Tetragonal Ba3VO5 from first principles

The starting structure is Materials Project mp-1214496.

Method
VASP relaxed the atoms and the lattice in PBE+U, with PBE PAW potentials (O, V_pv, Ba_sv_GW), a 520 eV cutoff, Gaussian smearing of 0.05 eV, U = 3.25 eV on V d and 4×4×4 k-points along the computed cell's own vectors. r2SCAN was run once at that geometry, with no U, from the same starting spins. The spins are collinear and spin–orbit coupling is left out, so no moment has an orbital part. An atom's moment is the part within a sphere round it, so the atoms' moments needn't add up to the cell's. In a test, such moments on V to Ni lay typically 0.2 to 0.4 μB from measured ordered moments. In a test, a search of spin orders like the one below ended with antiparallel spins for three in four known antiferromagnets, and with parallel ones for seven in eight ferromagnets.

Computing times, on virtual CPUs of a shared server
Method | k-points | Work | Runs | Total CPU time
PBE+U (VASP) | 4×4×4 | 1 cell of 18 atoms, relaxed | 6 | 2.2 h
r2SCAN (VASP) | 4×4×4 | 1 cell of 18 atoms, fixed geometry | 1 | 81 min
A total includes any relaxation, mostly from another method's geometry, and further runs for band edges, spin states, other properties or references, whose cells and meshes can differ.

The PBE+U formation energy is against the pure elements, each relaxed by the same method but with no U on V. It includes the fitted corrections of Wang et al. (2021) that the Materials Project uses: −0.687 eV for each O and −1.700 eV for each V. In a test on known compounds, such values lay typically 0.05 eV per atom from measured enthalpies, and over 0.18 in one case of ten. It doesn't show whether the crystal is stable against other compounds.

Structure
The crystal is tetragonal (I4/mcm). Its 18-atom cell in fractional coordinates:
a, b, c = 7.892, 7.892, 7.892 Å; α, β, γ = 124.27°, 124.27°, 82.75°
O 0.2986 0.7986 0.7804
O 0.7014 0.2014 0.2196
O 0.0182 0.5182 0.2196
O 0.7986 0.0182 0.5
O 0.4818 0.7014 0.5
O 0.9818 0.4818 0.7804
O 0.2014 0.9818 0.5
O 0.5182 0.2986 0.5
O 0.5 0.5 0
O 0 0 0
V 0.25 0.75 0.5
V 0.75 0.25 0.5
Ba 0.75 0.75 0
Ba 0.25 0.25 0
Ba 0.6822 0.1822 0.8644
Ba 0.3178 0.8178 0.1356
Ba 0.1822 0.3178 0.5
Ba 0.8178 0.6822 0.5

Spin moments in μB, in the same order of atoms:
PBE+U: −0.01 0.01 −0.01 0.01 −0.01 0.01 −0.01 0.01 0.00 0.00 0.95 −0.95 0.00 0.00 0.00 0.00 0.00 0.00
r2SCAN: −0.01 0.01 −0.01 0.01 −0.01 0.01 −0.01 0.01 0.00 0.00 0.93 −0.93 0.00 0.00 0.00 0.00 0.00 0.00

Results
Net spin moment of the 18-atom cell: PBE+U gives 0.00 μB, r2SCAN gives 0.00 μB
Formation energy: PBE+U gives −2.933 eV/atom
Volume: PBE+U gives 17.91 Å³ per atom

In PBE+U the state given has antiparallel spins that cancel, and a gap at the computed k-points. Its spins started with sizes of 3 μB on V. The crystal was first relaxed from a start with parallel spins, and one other pattern of signs was then tried at that geometry. That lay 2 meV per atom of V below the first state, so it was relaxed in its turn and is the one given. The first had parallel spins, with a net moment of 2.00 μB for this cell. So small a difference leaves the true order open. The relaxation kept the symmetry of the atoms and their starting spins. Any distortions of under 0.02 Å were then averaged out.